ZrWN2 (P-6)

The starting structure is that of TaN (P-62m), with Ta replaced by equal parts of Zr and W in one ordered arrangement.

How was it computed?
Structure relaxed by PBEsol in the program VASP. Relaxed separately: the machine-learned potential SevenNet-l3i5.

Computing times, on virtual CPUs of a shared server
Method | k-points | One run
PBEsol (VASP) | 7×7×5 | 3.4 min on 2 CPUs
SevenNet-l3i5 | n/a | under 1 s on 1 CPU
One run is the wall time to compute the 12-atom cell from scratch, at fixed geometry with those k-points, plus any analysis of its bands, orbitals and charges, which differs between methods.

Where are the atoms?
The crystal is hexagonal (P-6). Its primitive cell in fractional coordinates:
a, b, c = 5.213, 5.213, 5.837 Å; α, β, γ = 90°, 90°, 120°
N 0.4091 0.0072 0.7609
N 0.5981 0.5909 0.7609
N 0.9928 0.4019 0.7609
N 0.4091 0.0072 0.2391
N 0.5981 0.5909 0.2391
N 0.9928 0.4019 0.2391
Zr 0 0 0.7519
Zr 0 0 0.2481
Zr 0.3333 0.6667 0.5
W 0.3333 0.6667 0
W 0.6667 0.3333 0
W 0.6667 0.3333 0.5

W has 6 N at 2.09 to 2.17 Å.

What does the calculation predict?
Property | Method and value
Formation energy (eV/atom) | PBEsol gives −1.083, SevenNet-l3i5 gives −0.734
Volume per atom (Å³) | PBEsol gives 11.45, SevenNet-l3i5 gives 11.95
Bulk modulus (GPa) | SevenNet-l3i5 gives 266

It has no band gap in PBEsol.

What is known of its stability?
At 0 K, SevenNet-l3i5 finds no imaginary vibration in a supercell of 48 atoms.